Relaxed structures: MgZnO2

The amount of Ga in MgZnO2 was varied, by putting it in place of one Zn atom (site 2 of 2) in cells of 32 and 16 atoms. In each cell the atoms and the lattice relaxed.

Ga substituting for Zn (site 2 of 2) in MgZnO2 (P3m1), 12.5% Ga, relaxed in PBEsol (VASP):
{"group": "P3m1", "cell": {"a": 6.538, "c": 10.336}, "sites": [["Ga", "1c", "2/3", "1/3", 0.25], ["Mg", "1a", 0, 0, 0.5049], ["Mg", "1c", "2/3", "1/3", 0.7521], ["Mg", "3d", 0.1667, 0.3335, 0.7531], ["Mg", "3d", 0.5, 0, 0.5051], ["O", "1a", 0, 0, 0.3125], ["O", "1a", 0, 0, 0.804], ["O", "1c", "2/3", "1/3", 0.0667], ["O", "1c", "2/3", "1/3", 0.5601], ["O", "3d", 0.1664, 0.3329, 0.0568], ["O", "3d", 0.1673, 0.3345, 0.5604], ["O", "3d", 0.5006, 0.0011, 0.8061], ["O", "3d", 0.5072, 0.0145, 0.3092], ["Zn", "1a", 0, 0, 0.9967], ["Zn", "3d", 0.0025, 0.5012, 0.998], ["Zn", "3d", 0.1646, 0.3292, 0.2481]]}

Ga substituting for Zn (site 2 of 2) in MgZnO2 (P3m1), 25% Ga, relaxed in PBEsol (VASP):
16
Lattice="1.6457 -2.8504 0 -3.2913 0 0 0 0 -20.5781" pbc="T T T"
Zn 0 -1.9 -20.527
O 0 -1.9 -18.574
Mg 0 0 -17.985
O 0 0 -16.018
Mg 0 -1.9 -15.406
O 0 -1.9 -13.423
Zn 0 0 -12.827
O 0 0 -10.816
Zn 0 -1.9 -10.29
O 0 -1.9 -8.264
Mg 0 0 -7.823
O 0 0 -5.805
Mg 0 -1.9 -5.328
O 0 -1.9 -3.227
Ga 0 0 -2.581
O 0 0 -0.656
